Trigonal Cu2MgWO6 from first principles

This crystal was built from Cu2NiWO6 (R3; itself made from Mn2FeWO6 by substitution) by replacing Ni by Mg.

Structure relaxed by PBEsol in the program VASP. Relaxed separately: the machine-learned potential PET-OMat-S.

Computing times, on virtual CPUs of a shared server
Method | k-points | One run
PBEsol (VASP) | 7×7×7 | 1.7 min on 8 CPUs
PET-OMat-S | n/a | under 1 s on 1 CPU
One run is the wall time to compute the 10-atom cell from scratch, at fixed geometry with those k-points, plus any analysis of its bands, orbitals and charges, which differs between methods.

PBEsol often misses the gap of magnetic compounds like this one. The spins were started parallel, and another order may lie lower.

Trigonal, R3 (No. 146, hexagonal axes), with a = 5.085 Å, c = 13.933 Å
O 9b (0.6642, 0.0373, 0.2333), 9b (0.0273, 0.3338, 0.0623)
Mg 3a (0, 0, 0.4979)
Cu 3a (0, 0, 0.7937), 3a (0, 0, 0.2903)
W 3a (0, 0, 0.9952)

Mg has 6 O at 2.03 to 2.16 Å; Cu has 6 O at 1.98 to 2.19 Å; W has 6 O at 1.88 to 2.00 Å.

Property | Method and value
Formation energy (eV/atom) | PBEsol gives −1.624
Spin moment per atom (μB) | PBEsol gives 0.20
Volume per atom (Å³) | PBEsol gives 10.40, PET-OMat-S gives 10.89

It has no band gap in PBEsol. Local-orbital LDA in the program SIESTA has no result, as its relaxation didn't settle in 14 steps.

At 0 K, PET-OMat-S finds it unstable, with imaginary vibration at the zone centre (down to 101i cm⁻¹).